Relaxed structures: ZnTiCl6

In ZnTiCl6, every Cl atom was replaced by Br or I. Each began in the structure of ZnTiCl6, and the atoms and the lattice relaxed within its symmetry.

ZnTiBr6 (R-3), held on the lattice of ZnTiCl6, relaxed in PBEsol (VASP):
{"group": "R-3", "cell": {"a": 6.005, "c": 16.284}, "sites": [["Br", "18f", 0.0077, 0.3197, 0.7497], ["Ti", "3a", 0, 0, 0], ["Zn", "3b", 0, 0, 0.5]]}
